Relaxed structures: Y3Bi2S

In Y3Bi2S, one Bi atom in 8 was replaced by P, Fe or Mo. All runs used one cell of 24 atoms, in which the atoms and the lattice relaxed.

Y3Bi2S (P-3m1), relaxed in SOGGA (VASP):
{"group": "P-3m1", "cell": {"a": 4.189, "c": 10.431}, "sites": [["Bi", "2d", "1/3", "2/3", 0.8198], ["S", "1b", 0, 0, 0.5], ["Y", "1a", 0, 0, 0], ["Y", "2d", "1/3", "2/3", 0.3624]]}

Y3Bi2S (P-3m1), relaxed in r2SCAN+SOC (our DFT code):
{"group": "P-3m1", "cell": {"a": 4.27, "c": 10.533}, "sites": [["Bi", "2d", "1/3", "2/3", 0.1791], ["S", "1b", 0, 0, 0.5], ["Y", "1a", 0, 0, 0], ["Y", "2d", "1/3", "2/3", 0.6412]]}

Y3Bi2S (P-3m1), relaxed in HSE06 (our DFT code):
{"group": "P-3m1", "cell": {"a": 4.265, "c": 10.506}, "sites": [["Bi", "2d", "1/3", "2/3", 0.8207], ["S", "1b", 0, 0, 0.5], ["Y", "1a", 0, 0, 0], ["Y", "2d", "1/3", "2/3", 0.3584]]}

P substituting for Bi in Y3Bi2S (P-3m1), 1 in 8, relaxed in r2SCAN (our DFT code):
{"group": "P3m1", "cell": {"a": 8.513, "c": 10.401}, "sites": [["Bi", "1c", "2/3", "1/3", 0.1695], ["Bi", "3d", 0.0027, 0.5014, 0.8199], ["Bi", "3d", 0.1658, 0.3316, 0.179], ["P", "1a", 0, 0, 0.8234], ["S", "1b", "1/3", "2/3", 0.5035], ["S", "3d", 0.3355, 0.1677, 0.5011], ["Y", "1a", 0, 0, 0.3618], ["Y", "1b", "1/3", "2/3", 0.0013], ["Y", "1c", "2/3", "1/3", 0.6447], ["Y", "3d", 0.1526, 0.3051, 0.653], ["Y", "3d", 0.3161, 0.1581, 0.988], ["Y", "3d", 0.5007, 0.0013, 0.3576]]}

P substituting for Bi in Y3Bi2S (P-3m1), 1 in 8, relaxed in PBEsol (our DFT code):
{"group": "P3m1", "cell": {"a": 8.377, "c": 10.304}, "sites": [["Bi", "1c", "2/3", "1/3", 0.1688], ["Bi", "3d", 0.0016, 0.5008, 0.8201], ["Bi", "3d", 0.1662, 0.3324, 0.1797], ["P", "1a", 0, 0, 0.8203], ["S", "1b", "1/3", "2/3", 0.5061], ["S", "3d", 0.3333, 0.1667, 0.5013], ["Y", "1a", 0, 0, 0.3631], ["Y", "1b", "1/3", "2/3", 0.0008], ["Y", "1c", "2/3", "1/3", 0.6408], ["Y", "3d", 0.1548, 0.3095, 0.6501], ["Y", "3d", 0.3137, 0.1568, 0.987], ["Y", "3d", 0.5008, 0.0016, 0.3618]]}

P substituting for Bi in Y3Bi2S (P-3m1), 1 in 8, relaxed in SOGGA (VASP):
{"group": "P3m1", "cell": {"a": 8.341, "c": 10.268}, "sites": [["Bi", "1c", "2/3", "1/3", 0.1685], ["Bi", "3d", 0.0015, 0.5008, 0.8201], ["Bi", "3d", 0.1662, 0.3325, 0.1799], ["P", "1a", 0, 0, 0.8198], ["S", "1b", "1/3", "2/3", 0.5069], ["S", "3d", 0.3334, 0.1667, 0.5013], ["Y", "1a", 0, 0, 0.3636], ["Y", "1b", "1/3", "2/3", 0.0008], ["Y", "1c", "2/3", "1/3", 0.6403], ["Y", "3d", 0.1551, 0.3101, 0.6494], ["Y", "3d", 0.3131, 0.1566, 0.9868], ["Y", "3d", 0.5008, 0.0015, 0.3627]]}

P substituting for Bi in Y3Bi2S (P-3m1), 1 in 8, relaxed in r2SCAN+SOC (our DFT code):
{"group": "P3m1", "cell": {"a": 8.494, "c": 10.395}, "sites": [["Bi", "1c", "2/3", "1/3", 0.1692], ["Bi", "3d", 0.0026, 0.5013, 0.8201], ["Bi", "3d", 0.1659, 0.3317, 0.1789], ["P", "1a", 0, 0, 0.8235], ["S", "1b", "1/3", "2/3", 0.5039], ["S", "3d", 0.3356, 0.1678, 0.501], ["Y", "1a", 0, 0, 0.3622], ["Y", "1b", "1/3", "2/3", 0.001], ["Y", "1c", "2/3", "1/3", 0.6443], ["Y", "3d", 0.1526, 0.3053, 0.6527], ["Y", "3d", 0.3158, 0.1579, 0.988], ["Y", "3d", 0.5007, 0.0015, 0.358]]}

P substituting for Bi in Y3Bi2S (P-3m1), 1 in 8, relaxed in HSE06 (our DFT code):
{"group": "P3m1", "cell": {"a": 8.486, "c": 10.364}, "sites": [["Bi", "1c", "2/3", "1/3", 0.1692], ["Bi", "3d", 0.003, 0.5015, 0.8197], ["Bi", "3d", 0.1657, 0.3315, 0.1791], ["P", "1a", 0, 0, 0.8237], ["S", "1b", "1/3", "2/3", 0.5036], ["S", "3d", 0.3356, 0.1678, 0.5011], ["Y", "1a", 0, 0, 0.3621], ["Y", "1b", "1/3", "2/3", 0.0015], ["Y", "1c", "2/3", "1/3", 0.6449], ["Y", "3d", 0.1522, 0.3045, 0.653], ["Y", "3d", 0.3161, 0.158, 0.988], ["Y", "3d", 0.5007, 0.0015, 0.3575]]}

Fe substituting for Bi in Y3Bi2S (P-3m1), 1 in 8, relaxed in r2SCAN (our DFT code):
{"group": "P3m1", "cell": {"a": 8.529, "c": 10.456}, "sites": [["Bi", "1c", "2/3", "1/3", 0.167], ["Bi", "3d", 0.0029, 0.5014, 0.8193], ["Bi", "3d", 0.1656, 0.3311, 0.1798], ["Fe", "1a", 0, 0, 0.8184], ["S", "1b", "1/3", "2/3", 0.4958], ["S", "3d", 0.339, 0.1695, 0.4993], ["Y", "1a", 0, 0, 0.3582], ["Y", "1b", "1/3", "2/3", 0.0012], ["Y", "1c", "2/3", "1/3", 0.6482], ["Y", "3d", 0.0005, 0.5002, 0.3548], ["Y", "3d", 0.142, 0.284, 0.6657], ["Y", "3d", 0.308, 0.154, 0.9849]]}

Fe substituting for Bi in Y3Bi2S (P-3m1), 1 in 8, relaxed in PBEsol (our DFT code):
{"group": "P3m1", "cell": {"a": 8.371, "c": 10.362}, "sites": [["Bi", "1c", "2/3", "1/3", 0.1641], ["Bi", "3d", 0.0019, 0.5009, 0.8198], ["Bi", "3d", 0.1657, 0.3315, 0.181], ["Fe", "1a", 0, 0, 0.8166], ["S", "1b", "1/3", "2/3", 0.503], ["S", "3d", 0.3376, 0.1688, 0.4998], ["Y", "1a", 0, 0, 0.3629], ["Y", "1b", "1/3", "2/3", 0.0021], ["Y", "1c", "2/3", "1/3", 0.6423], ["Y", "3d", 0.1456, 0.2912, 0.6597], ["Y", "3d", 0.3033, 0.1517, 0.9831], ["Y", "3d", 0.5008, 0.0017, 0.3596]]}

Fe substituting for Bi in Y3Bi2S (P-3m1), 1 in 8, relaxed in SOGGA (VASP):
{"group": "P3m1", "cell": {"a": 8.322, "c": 10.349}, "sites": [["Bi", "1c", "2/3", "1/3", 0.1628], ["Bi", "3d", 0.0016, 0.5008, 0.8203], ["Bi", "3d", 0.1657, 0.3315, 0.1817], ["Fe", "1a", 0, 0, 0.8154], ["S", "1b", "1/3", "2/3", 0.5051], ["S", "3d", 0.3378, 0.1689, 0.5], ["Y", "1a", 0, 0, 0.3645], ["Y", "1b", "1/3", "2/3", 0.0025], ["Y", "1c", "2/3", "1/3", 0.6416], ["Y", "3d", 0.1473, 0.2946, 0.6575], ["Y", "3d", 0.3008, 0.1504, 0.9826], ["Y", "3d", 0.5013, 0.0027, 0.3606]]}

Fe substituting for Bi in Y3Bi2S (P-3m1), 1 in 8, relaxed in r2SCAN+SOC (our DFT code):
{"group": "P3m1", "cell": {"a": 8.505, "c": 10.459}, "sites": [["Bi", "1c", "2/3", "1/3", 0.165], ["Bi", "3d", 0.0023, 0.5011, 0.8203], ["Bi", "3d", 0.1656, 0.3311, 0.1806], ["Fe", "1a", 0, 0, 0.8177], ["S", "1b", "1/3", "2/3", 0.497], ["S", "3d", 0.3398, 0.1699, 0.4994], ["Y", "1a", 0, 0, 0.3605], ["Y", "1b", "1/3", "2/3", 0.0018], ["Y", "1c", "2/3", "1/3", 0.6474], ["Y", "3d", 0.1434, 0.2867, 0.6646], ["Y", "3d", 0.3028, 0.1514, 0.9834], ["Y", "3d", 0.5005, 0.001, 0.3553]]}

Fe substituting for Bi in Y3Bi2S (P-3m1), 1 in 8, relaxed in HSE06 (our DFT code):
{"group": "P3m1", "cell": {"a": 8.49, "c": 10.458}, "sites": [["Bi", "1c", "2/3", "1/3", 0.1639], ["Bi", "3d", 0.003, 0.5015, 0.8211], ["Bi", "3d", 0.1653, 0.3305, 0.1817], ["Fe", "1a", 0, 0, 0.8149], ["S", "1b", "1/3", "2/3", 0.497], ["S", "3d", 0.3416, 0.1708, 0.4995], ["Y", "1a", 0, 0, 0.3608], ["Y", "1b", "1/3", "2/3", 0.0034], ["Y", "1c", "2/3", "1/3", 0.65], ["Y", "3d", 0.1437, 0.2875, 0.6638], ["Y", "3d", 0.3, 0.15, 0.9837], ["Y", "3d", 0.5011, 0.0023, 0.3535]]}

Mo substituting for Bi in Y3Bi2S (P-3m1), 1 in 8, relaxed in r2SCAN (our DFT code):
{"group": "P3m1", "cell": {"a": 8.619, "c": 10.401}, "sites": [["Bi", "1c", "2/3", "1/3", 0.1785], ["Bi", "3d", 0.003, 0.5015, 0.8161], ["Bi", "3d", 0.1662, 0.3325, 0.1765], ["Mo", "1a", 0, 0, 0.8282], ["S", "1b", "1/3", "2/3", 0.4912], ["S", "3d", 0.3357, 0.1679, 0.4974], ["Y", "1a", 0, 0, 0.3523], ["Y", "1b", "1/3", "2/3", 0.9973], ["Y", "1c", "2/3", "1/3", 0.6466], ["Y", "3d", 0.0056, 0.5028, 0.3566], ["Y", "3d", 0.1403, 0.2806, 0.6658], ["Y", "3d", 0.3283, 0.1642, 0.9895]]}

Mo substituting for Bi in Y3Bi2S (P-3m1), 1 in 8, relaxed in PBEsol (our DFT code):
{"group": "P3m1", "cell": {"a": 8.435, "c": 10.356}, "sites": [["Bi", "1c", "2/3", "1/3", 0.175], ["Bi", "3d", 0.0019, 0.501, 0.8166], ["Bi", "3d", 0.167, 0.3339, 0.1789], ["Mo", "1a", 0, 0, 0.8232], ["S", "1b", "1/3", "2/3", 0.4992], ["S", "3d", 0.336, 0.168, 0.4977], ["Y", "1a", 0, 0, 0.3577], ["Y", "1b", "1/3", "2/3", 0.9981], ["Y", "1c", "2/3", "1/3", 0.6406], ["Y", "3d", 0.0025, 0.5013, 0.362], ["Y", "3d", 0.1438, 0.2877, 0.6577], ["Y", "3d", 0.3214, 0.1607, 0.9892]]}

Mo substituting for Bi in Y3Bi2S (P-3m1), 1 in 8, relaxed in SOGGA (VASP):
{"group": "P3m1", "cell": {"a": 8.366, "c": 10.377}, "sites": [["Bi", "1c", "2/3", "1/3", 0.1741], ["Bi", "3d", 0.0016, 0.5008, 0.817], ["Bi", "3d", 0.1671, 0.3342, 0.1797], ["Mo", "1a", 0, 0, 0.8216], ["S", "1b", "1/3", "2/3", 0.5025], ["S", "3d", 0.3367, 0.1683, 0.4976], ["Y", "1a", 0, 0, 0.3595], ["Y", "1b", "1/3", "2/3", 0.9985], ["Y", "1c", "2/3", "1/3", 0.6393], ["Y", "3d", 0.0016, 0.5008, 0.3629], ["Y", "3d", 0.1457, 0.2914, 0.6543], ["Y", "3d", 0.3203, 0.1602, 0.99]]}

Mo substituting for Bi in Y3Bi2S (P-3m1), 1 in 8, relaxed in r2SCAN+SOC (our DFT code):
{"group": "P3m1", "cell": {"a": 8.595, "c": 10.403}, "sites": [["Bi", "1c", "2/3", "1/3", 0.1774], ["Bi", "3d", 0.0026, 0.5013, 0.8165], ["Bi", "3d", 0.1664, 0.3327, 0.177], ["Mo", "1a", 0, 0, 0.8266], ["S", "1b", "1/3", "2/3", 0.4921], ["S", "3d", 0.3363, 0.1682, 0.4974], ["Y", "1a", 0, 0, 0.3537], ["Y", "1b", "1/3", "2/3", 0.9975], ["Y", "1c", "2/3", "1/3", 0.6454], ["Y", "3d", 0.0045, 0.5023, 0.3574], ["Y", "3d", 0.1409, 0.2818, 0.665], ["Y", "3d", 0.3261, 0.1631, 0.9892]]}

Mo substituting for Bi in Y3Bi2S (P-3m1), 1 in 8, relaxed in HSE06 (our DFT code):
{"group": "P3m1", "cell": {"a": 8.604, "c": 10.356}, "sites": [["Bi", "1c", "2/3", "1/3", 0.1796], ["Bi", "3d", 0.0035, 0.5018, 0.8155], ["Bi", "3d", 0.166, 0.332, 0.176], ["Mo", "1a", 0, 0, 0.8296], ["S", "1b", "1/3", "2/3", 0.491], ["S", "3d", 0.3361, 0.1681, 0.4971], ["Y", "1a", 0, 0, 0.3519], ["Y", "1b", "1/3", "2/3", 0.9972], ["Y", "1c", "2/3", "1/3", 0.6469], ["Y", "3d", 0.0066, 0.5033, 0.3566], ["Y", "3d", 0.1394, 0.2789, 0.6666], ["Y", "3d", 0.3309, 0.1654, 0.9896]]}
